Relaxed structures: VTaNbC3

One point defect at a time was put into VTaNbC3: Ta-on-Nb antisite (site 2 of 2); Ta vacancy (site 2 of 2). The perfect cell has 48 atoms. Its lattice was held, and the atoms relaxed.

VTaNbC3 (P3m1), relaxed in r2SCAN:
{"group": "P3m1", "cell": {"a": 3.103, "c": 15.056}, "sites": [["C", "1a", 0, 0, 0.2469], ["C", "1a", 0, 0, 0.7478], ["C", "1b", "1/3", "2/3", 0.4192], ["C", "1b", "1/3", "2/3", 0.9206], ["C", "1c", "2/3", "1/3", 0.0922], ["C", "1c", "2/3", "1/3", 0.573], ["Nb", "1b", "1/3", "2/3", 0.6591], ["Nb", "1c", "2/3", "1/3", 0.3328], ["Ta", "1a", 0, 0, 0.008], ["Ta", "1c", "2/3", "1/3", 0.8334], ["V", "1a", 0, 0, 0.4974], ["V", "1b", "1/3", "2/3", 0.1695]]}

VTaNbC3 (P3m1), relaxed in PBEsol:
{"group": "P3m1", "cell": {"a": 3.083, "c": 14.958}, "sites": [["C", "1a", 0, 0, 0.4277], ["C", "1a", 0, 0, 0.9067], ["C", "1b", "1/3", "2/3", 0.2529], ["C", "1b", "1/3", "2/3", 0.7532], ["C", "1c", "2/3", "1/3", 0.0793], ["C", "1c", "2/3", "1/3", 0.5804], ["Nb", "1a", 0, 0, 0.667], ["Nb", "1c", "2/3", "1/3", 0.3411], ["Ta", "1a", 0, 0, 0.1667], ["Ta", "1b", "1/3", "2/3", 0.9919], ["V", "1b", "1/3", "2/3", 0.5028], ["V", "1c", "2/3", "1/3", 0.8303]]}

VTaNbC3 (P3m1), relaxed in r2SCAN+rVV10+SOC:
{"group": "P3m1", "cell": {"a": 3.097, "c": 15.03}, "sites": [["C", "1a", 0, 0, 0.0922], ["C", "1a", 0, 0, 0.5729], ["C", "1b", "1/3", "2/3", 0.2468], ["C", "1b", "1/3", "2/3", 0.7478], ["C", "1c", "2/3", "1/3", 0.4193], ["C", "1c", "2/3", "1/3", 0.9207], ["Nb", "1a", 0, 0, 0.3328], ["Nb", "1c", "2/3", "1/3", 0.6592], ["Ta", "1a", 0, 0, 0.8335], ["Ta", "1b", "1/3", "2/3", 0.0078], ["V", "1b", "1/3", "2/3", 0.4975], ["V", "1c", "2/3", "1/3", 0.1695]]}

A neutral Ta-on-Nb antisite (site 2 of 2) in VTaNbC3 (P3m1), 48-atom cell, relaxed in PBEsol:
{"group": "P3m1", "cell": {"a": 6.167, "c": 14.958}, "sites": [["C", "1a", 0, 0, 0.4197], ["C", "1a", 0, 0, 0.9208], ["C", "1b", "1/3", "2/3", 0.2468], ["C", "1b", "1/3", "2/3", 0.7471], ["C", "1c", "2/3", "1/3", 0.0933], ["C", "1c", "2/3", "1/3", 0.5724], ["C", "3d", 0.166, 0.3319, 0.5727], ["C", "3d", 0.1666, 0.3333, 0.0932], ["C", "3d", 0.3317, 0.1659, 0.7467], ["C", "3d", 0.333, 0.1665, 0.2469], ["C", "3d", 0.5, 0.0001, 0.4196], ["C", "3d", 0.5001, 0.0001, 0.9207], ["Nb", "1c", "2/3", "1/3", 0.3326], ["Nb", "3d", 0.1669, 0.3337, 0.3332], ["Nb", "3d", 0.5001, 0.0002, 0.6589], ["Ta", "1a", 0, 0, 0.6587], ["Ta", "1b", "1/3", "2/3", 0.0081], ["Ta", "1c", "2/3", "1/3", 0.8328], ["Ta", "3d", 0.1668, 0.3336, 0.8334], ["Ta", "3d", 0.3336, 0.1668, 0.008], ["V", "1a", 0, 0, 0.1698], ["V", "1b", "1/3", "2/3", 0.4979], ["V", "3d", 0.3359, 0.1679, 0.497], ["V", "3d", 0.5, 0, 0.1697]]}

A neutral Ta-on-Nb antisite (site 2 of 2) in VTaNbC3 (P3m1), 48-atom cell, relaxed in r2SCAN+rVV10+SOC (doubtful: this method may have relaxed the cell to another structure than the given one):
{"group": "P3m1", "cell": {"a": 6.194, "c": 15.03}, "sites": [["C", "1a", 0, 0, 0.4198], ["C", "1a", 0, 0, 0.9206], ["C", "1b", "1/3", "2/3", 0.2478], ["C", "1b", "1/3", "2/3", 0.7479], ["C", "1c", "2/3", "1/3", 0.0924], ["C", "1c", "2/3", "1/3", 0.5735], ["C", "3d", 0.1661, 0.3321, 0.5734], ["C", "3d", 0.167, 0.3341, 0.0919], ["C", "3d", 0.3306, 0.1653, 0.7474], ["C", "3d", 0.3308, 0.1654, 0.2466], ["C", "3d", 0.5005, 0.0011, 0.9206], ["C", "3d", 0.5012, 0.0023, 0.4192], ["Nb", "1c", "2/3", "1/3", 0.3279], ["Nb", "3d", 0.168, 0.336, 0.3345], ["Nb", "3d", 0.5014, 0.0028, 0.6599], ["Ta", "1a", 0, 0, 0.657], ["Ta", "1b", "1/3", "2/3", 0.0054], ["Ta", "1c", "2/3", "1/3", 0.834], ["Ta", "3d", 0.166, 0.332, 0.8332], ["Ta", "3d", 0.3317, 0.1659, 0.0086], ["V", "1a", 0, 0, 0.1723], ["V", "1b", "1/3", "2/3", 0.5006], ["V", "3d", 0.0139, 0.5069, 0.1685], ["V", "3d", 0.346, 0.173, 0.4966]]}

A neutral Ta vacancy (site 2 of 2) in VTaNbC3 (P3m1), 48-atom cell, relaxed in r2SCAN:
{"group": "P3m1", "cell": {"a": 6.206, "c": 15.056}, "sites": [["C", "1a", 0, 0, 0.0903], ["C", "1a", 0, 0, 0.575], ["C", "1b", "1/3", "2/3", 0.4195], ["C", "1b", "1/3", "2/3", 0.9193], ["C", "1c", "2/3", "1/3", 0.2466], ["C", "1c", "2/3", "1/3", 0.749], ["C", "3d", 0.0042, 0.5021, 0.0919], ["C", "3d", 0.1667, 0.3334, 0.2468], ["C", "3d", 0.1706, 0.3412, 0.7464], ["C", "3d", 0.333, 0.1665, 0.4194], ["C", "3d", 0.3418, 0.1709, 0.9221], ["C", "3d", 0.5018, 0.0037, 0.5734], ["Nb", "1a", 0, 0, 0.3326], ["Nb", "1b", "1/3", "2/3", 0.6511], ["Nb", "3d", 0.0002, 0.5001, 0.3329], ["Nb", "3d", 0.3266, 0.1633, 0.6644], ["Ta", "1c", "2/3", "1/3", 0.0151], ["Ta", "3d", 0.0005, 0.5002, 0.8331], ["Ta", "3d", 0.1633, 0.3266, 0.0027], ["V", "1b", "1/3", "2/3", 0.1656], ["V", "1c", "2/3", "1/3", 0.5023], ["V", "3d", 0.1612, 0.3223, 0.4968], ["V", "3d", 0.3213, 0.1607, 0.1701]]}

A neutral Ta vacancy (site 2 of 2) in VTaNbC3 (P3m1), 48-atom cell, relaxed in PBEsol:
{"group": "P3m1", "cell": {"a": 6.167, "c": 14.958}, "sites": [["C", "1a", 0, 0, 0.2462], ["C", "1a", 0, 0, 0.7483], ["C", "1b", "1/3", "2/3", 0.0913], ["C", "1b", "1/3", "2/3", 0.5744], ["C", "1c", "2/3", "1/3", 0.4201], ["C", "1c", "2/3", "1/3", 0.9195], ["C", "3d", 0.1634, 0.3268, 0.9215], ["C", "3d", 0.1665, 0.333, 0.4197], ["C", "3d", 0.3307, 0.1653, 0.5729], ["C", "3d", 0.3365, 0.1682, 0.0928], ["C", "3d", 0.5002, 0.0004, 0.2468], ["C", "3d", 0.5028, 0.0057, 0.7463], ["Nb", "1b", "1/3", "2/3", 0.333], ["Nb", "1c", "2/3", "1/3", 0.6523], ["Nb", "3d", 0.1693, 0.3385, 0.6634], ["Nb", "3d", 0.3337, 0.1668, 0.333], ["Ta", "1a", 0, 0, 0.0141], ["Ta", "3d", 0.0056, 0.5028, 0.0035], ["Ta", "3d", 0.3336, 0.1668, 0.8331], ["V", "1a", 0, 0, 0.501], ["V", "1c", "2/3", "1/3", 0.1666], ["V", "3d", 0.0082, 0.5041, 0.4969], ["V", "3d", 0.1718, 0.3435, 0.1701]]}

A neutral Ta vacancy (site 2 of 2) in VTaNbC3 (P3m1), 48-atom cell, relaxed in r2SCAN+rVV10+SOC:
{"group": "P3m1", "cell": {"a": 6.194, "c": 15.03}, "sites": [["C", "1a", 0, 0, 0.0903], ["C", "1a", 0, 0, 0.5749], ["C", "1b", "1/3", "2/3", 0.4197], ["C", "1b", "1/3", "2/3", 0.9193], ["C", "1c", "2/3", "1/3", 0.2464], ["C", "1c", "2/3", "1/3", 0.7491], ["C", "3d", 0.0039, 0.502, 0.0918], ["C", "3d", 0.1668, 0.3336, 0.2467], ["C", "3d", 0.1703, 0.3406, 0.7466], ["C", "3d", 0.3331, 0.1666, 0.4195], ["C", "3d", 0.3412, 0.1706, 0.9219], ["C", "3d", 0.5018, 0.0035, 0.5734], ["Nb", "1a", 0, 0, 0.3324], ["Nb", "1b", "1/3", "2/3", 0.6514], ["Nb", "3d", 0.0001, 0.5001, 0.333], ["Nb", "3d", 0.3268, 0.1634, 0.6644], ["Ta", "1c", "2/3", "1/3", 0.0147], ["Ta", "3d", 0.0005, 0.5002, 0.8332], ["Ta", "3d", 0.1634, 0.3268, 0.0028], ["V", "1b", "1/3", "2/3", 0.1658], ["V", "1c", "2/3", "1/3", 0.5022], ["V", "3d", 0.1613, 0.3227, 0.4969], ["V", "3d", 0.3224, 0.1612, 0.1699]]}
